Crystal record: AlIn5As6 (Cm)

This crystal was built from InAs (F-43m) by replacing 16.7% of the In by Al in an ordered pattern.

Structure relaxed by PBEsol in the program Quantum ESPRESSO. Relaxed separately: the machine-learned potential PET-OMAD-S.

Computing times, on virtual CPUs of a shared server
Method | k-points | One run
PBEsol (Quantum ESPRESSO) | 4×4×4 | 2.7 min on 8 CPUs
PET-OMAD-S | n/a | under 1 s on 1 CPU
One run is the wall time to compute the 12-atom cell from scratch, at fixed geometry with those k-points, plus any analysis of its bands, orbitals and charges, which differs between methods.

The crystal is monoclinic (Cm). Its primitive cell in extended XYZ format, in Å:
12
Lattice="3.0107 6.0172 3.0107 6.0162 -3.0072 -3.0082 -3.008 6.0144 -3.008" pbc="T T T"
As -2.937 6.104 -2.937
As 3.02 9.01 -0.013
As 6.004 6.002 0.012
As -0.067 6.081 -0.067
As 2.935 2.947 0.082
As 3.09 5.954 -3.081
Al -1.5 7.524 -1.5
In 1.512 4.515 -1.507
In 4.509 1.508 -1.496
In 1.504 7.512 1.504
In 4.48 4.511 1.534
In 4.542 7.518 -1.536

Al has 4 As at 2.48 to 2.49 Å; In has 4 As at 2.61 to 2.65 Å.

Property | PBEsol | PET-OMAD-S
Formation energy (eV/atom) | −0.232 | −0.231
Volume per atom (Å³) | 27.23 | 27.28
Bulk modulus (GPa) | n/a | 55
Highest TO phonon at Γ (cm⁻¹) | n/a | 322

It has no band gap in PBEsol.

At 0 K, PBEsol in the program VASP finds no imaginary vibration at the zone centre.